Relaxed structures: Nb6MoPd

The Mo and Pd atoms of Nb6MoPd were arranged in different patterns on the sites that they share. All patterns used one cell of 16 atoms with 4 of these sites, and the atoms and the lattice relaxed.

Nb6MoPd (Fmmm), relaxed in r2SCAN (VASP):
{"group": "Fmmm", "cell": {"a": 6.499, "b": 6.502, "c": 13.098}, "sites": [["Mo", "4a", 0, 0, 0], ["Nb", "8i", 0, 0, 0.2474], ["Nb", "16j", 0.25, 0.25, 0.1234], ["Pd", "4b", 0, 0, 0.5]]}

Nb6MoPd (Fmmm), relaxed in PBEsol (Quantum ESPRESSO):
{"group": "Fmmm", "cell": {"a": 6.452, "b": 6.453, "c": 12.959}, "sites": [["Mo", "4a", 0, 0, 0], ["Nb", "8i", 0, 0, 0.2472], ["Nb", "16j", 0.25, 0.25, 0.1235], ["Pd", "4b", 0, 0, 0.5]]}

Nb6MoPd (Pmmm), relaxed in r2SCAN (VASP):
{"group": "Pmmm", "cell": {"a": 3.284, "b": 6.469, "c": 6.515}, "sites": [["Mo", "1b", 0.5, 0, 0], ["Nb", "1d", 0.5, 0, 0.5], ["Nb", "1h", 0.5, 0.5, 0.5], ["Nb", "4u", 0, 0.2435, 0.2488], ["Pd", "1f", 0.5, 0.5, 0]]}

Nb6MoPd (Pmmm), relaxed in PBEsol (Quantum ESPRESSO):
{"group": "Pmmm", "cell": {"a": 3.259, "b": 6.425, "c": 6.44}, "sites": [["Mo", "1b", 0.5, 0, 0], ["Nb", "1d", 0.5, 0, 0.5], ["Nb", "1h", 0.5, 0.5, 0.5], ["Nb", "4u", 0, 0.2436, 0.2494], ["Pd", "1f", 0.5, 0.5, 0]]}

Nb6MoPd (Cmmm), relaxed in PBEsol (Quantum ESPRESSO):
{"group": "Cmmm", "cell": {"a": 6.457, "b": 12.814, "c": 3.256}, "sites": [["Mo", "2a", 0, 0, 0], ["Nb", "4i", 0, 0.2548, 0], ["Nb", "8q", 0.2411, 0.1245, 0.5], ["Pd", "2b", 0, 0.5, 0]]}
